Relaxed structures: Ba2ZrPbO6

Biaxial strain was applied to Ba2ZrPbO6 in the (001) plane. Positive strain is tensile. The atoms and the rest of the lattice relaxed, so that the only stress is the imposed one.

Ba2ZrPbO6 (P4/mmm), -1.2% biaxial strain in the (001) plane, relaxed in PBEsol (our DFT code):
{"group": "P4/mmm", "cell": {"a": 4.181, "c": 8.478}, "sites": [["Ba", "2h", 0.5, 0.5, 0.248], ["O", "2e", 0, 0.5, 0.5], ["O", "2f", 0, 0.5, 0], ["O", "2g", 0, 0, 0.2441], ["Pb", "1b", 0, 0, 0.5], ["Zr", "1a", 0, 0, 0]]}

Ba2ZrPbO6 (P4/mmm), +1.2% biaxial strain in the (001) plane, relaxed in PBEsol (our DFT code):
{"group": "P4/mmm", "cell": {"a": 4.283, "c": 8.366}, "sites": [["Ba", "2h", 0.5, 0.5, 0.2484], ["O", "2e", 0, 0.5, 0.5], ["O", "2f", 0, 0.5, 0], ["O", "2g", 0, 0, 0.2443], ["Pb", "1b", 0, 0, 0.5], ["Zr", "1a", 0, 0, 0]]}

Ba2ZrPbO6 (P4/mmm), +2.4% biaxial strain in the (001) plane, relaxed in PBEsol (our DFT code):
{"group": "P4/mmm", "cell": {"a": 4.333, "c": 8.317}, "sites": [["Ba", "2h", 0.5, 0.5, 0.2486], ["O", "2e", 0, 0.5, 0.5], ["O", "2f", 0, 0.5, 0], ["O", "2g", 0, 0, 0.2444], ["Pb", "1b", 0, 0, 0.5], ["Zr", "1a", 0, 0, 0]]}

Ba2ZrPbO6 (P4/mmm), +2.4% biaxial strain in the (001) plane, relaxed in PBE (VASP):
{"group": "P4/mmm", "cell": {"a": 4.389, "c": 8.427}, "sites": [["Ba", "2h", 0.5, 0.5, 0.2481], ["O", "2e", 0, 0.5, 0.5], ["O", "2f", 0, 0.5, 0], ["O", "2g", 0, 0, 0.2436], ["Pb", "1b", 0, 0, 0.5], ["Zr", "1a", 0, 0, 0]]}

Ba2ZrPbO6 (P4/mmm), +2.4% biaxial strain in the (001) plane, other dimensions held, relaxed in PBEsol (our DFT code):
{"group": "P4/mmm", "cell": {"a": 4.333, "c": 8.42}, "sites": [["Ba", "2h", 0.5, 0.5, 0.2481], ["O", "2e", 0, 0.5, 0.5], ["O", "2f", 0, 0.5, 0], ["O", "2g", 0, 0, 0.2439], ["Pb", "1b", 0, 0, 0.5], ["Zr", "1a", 0, 0, 0]]}
